Relaxed structures: Si2CGe

One point defect at a time was put into Si2CGe: C interstitial; Ge interstitial. The perfect cell has 32 atoms. Its lattice was held, and the atoms relaxed.

A neutral C interstitial in Si2CGe (P-4m2), 32-atom cell, relaxed in PBE (GPAW):
{"group": "I222", "cell": {"a": 9.779, "b": 9.779, "c": 10.306}, "sites": [["C", "2a", 0, 0, 0], ["C", "2c", 0, 0, 0.5], ["C", "2d", 0, 0.5, 0], ["C", "4e", 0.0717, 0.5, 0.5], ["C", "8k", 0.229, 0.266, 0.0017], ["Ge", "8k", 0.0007, 0.2569, 0.2626], ["Ge", "8k", 0.2459, 0.0001, 0.2462], ["Si", "8k", 0.116, 0.3831, 0.8968], ["Si", "8k", 0.1161, 0.1309, 0.1016], ["Si", "8k", 0.1279, 0.1228, 0.5961], ["Si", "8k", 0.1554, 0.3565, 0.4095]]}

A neutral Ge interstitial in Si2CGe (P-4m2), 32-atom cell, relaxed in PBE (GPAW):
33
Lattice="-6.9145 0 -5.153 6.9145 0 -5.153 0 -6.9145 5.153" pbc="T T T"
Si -5.165 -0.066 -6.269
Si 1.56 -3.836 -6.188
Si -1.824 -3.422 -6.207
C -1.708 -5.113 -5.183
C 0.904 -2.501 -5.182
C -2.019 -1.687 -5.189
C -5.136 -1.626 -5.184
Ge 2.217 -1.187 -5.183
Si -0.017 -5.229 -4.16
Si -0.432 -1.845 -4.178
Si -3.576 -1.655 -4.098
Si 4.123 -1.651 -4.007
Ge 0.072 -0.025 -2.767
Ge 3.412 -3.408 -2.687
Ge -3.393 -6.777 -2.649
Ge 3.542 -6.797 -2.565
Ge -0.075 -3.491 -2.587
Ge -0.003 -6.907 -2.527
Ge -3.535 -3.332 -2.447
Si 1.754 -6.196 -1.206
Si 5.332 -6.834 -1.058
Si 1.711 -3.19 -1.095
Si -1.759 -6.858 -0.996
Si -1.712 -3.415 -0.978
C -5.197 -5.424 -0.025
C -1.742 -5.147 -0.031
C 1.754 -4.746 -0.013
C -1.342 -1.65 -0.049
Si -3.453 -5.164 0.934
Si -0.01 -5.117 0.917
Si 3.485 -4.987 0.997
Si 0.215 -1.694 1.034
Ge -0.087 -3.48 2.526
